Computed properties of Mg2NiAu4 (I4/mmm)

Mg2NiAu4 was modelled from Mg2RhAu4 (I4/mmm) by replacing Rh by Ni.

How was it computed?
Our DFT code relaxed the cell in r2SCAN, with our DFT code's soft PAW datasets, plane waves to 500 eV, Gaussian smearing of 0.1 eV. A copy was also relaxed with the hybrid HSE06 (our DFT code).

Computing times, on virtual CPUs of a shared AMD EPYC server
Method | k-points | One run
r2SCAN (our DFT code) | 9×9×9 | 70 s on 1 CPU
TM (VASP) | 9×9×9 | not given
r2SCAN+rVV10 (our DFT code) | 9×9×9 | 37 s on 1 CPU
HSEsol (our DFT code) | 7×7×7 | 40 s on 6 CPUs
HSE06 (our DFT code) | 7×7×7 | 41 s on 6 CPUs
PBEsol+DMFT (w2dynamics) | 8×8×8 | not given
One run is the wall time to compute the 7-atom cell from scratch, at fixed geometry with those k-points, plus any analysis of its bands, orbitals and charges, which differs between methods. DMFT's k-points and times are for primitive cells, which can have fewer atoms, and one run covers its bands and all the iterations of its loop.

The properties listed below are for a state with no moment on Ni. The resistivity is only the part that phonons cause in a perfect, ordered crystal, by the Boltzmann equation with harmonic phonons and no thermal expansion. In tests, half of 74 compounds measured 1.1 to 2 times r2SCAN's value, or 1.2 to 2.1 times PBEsol's, in part from their defects. A quarter measured more, carbides often several times as much, and a few about a third less than was computed. Spin-orbit coupling is left out, and can matter with Au: in tests with Ta, W, Re, Ir and Pt, leaving it out put the resistivity 4 to 36% low. The mean over directions is the inverse of the mean conductivity, and is near a polycrystal's value. HSE06 tends to make a metal's bands too wide and its moments too large, so a GGA is often nearer to measurement.

Where are the atoms?
data_Mg2NiAu4
_symmetry_space_group_name_H-M 'I4/mmm'
_symmetry_Int_Tables_number 139
_cell_length_a 5.577
_cell_length_b 5.577
_cell_length_c 7.797
_cell_angle_alpha 90
_cell_angle_beta 90
_cell_angle_gamma 90
loop_
_atom_site_label
_atom_site_fract_x
_atom_site_fract_y
_atom_site_fract_z
Mg1 0 0.5 0
Ni1 0 0 0
Au1 0.25 0.25 0.25

What is known of its stability?
At 0 K, r2SCAN finds no imaginary vibration in a supercell of 56 atoms.

What does the calculation predict?
Method | Formation energy (eV/atom) | Volume per atom (Å³) | Resistivity from phonons at 300 K (mean over directions), in μΩ cm
r2SCAN | −0.338 | 17.32 | 17.0
HSE06 | −0.319 | 17.46 | n/a

It has no band gap in r2SCAN. It has none in HSEsol or HSE06 either. Local-orbital vdW-DF2 in the program SIESTA has no result, as it relaxes the crystal to another structure. Dynamical mean-field theory (PBEsol+DMFT in w2dynamics; U = 8.5 eV and J = 0.93 eV on Ni d) describes the paramagnet at 600 K. Such results depend on U and J. The paramagnet is a Fermi liquid. It has a mass enhancement of 1.3 and no large unscreened d moment.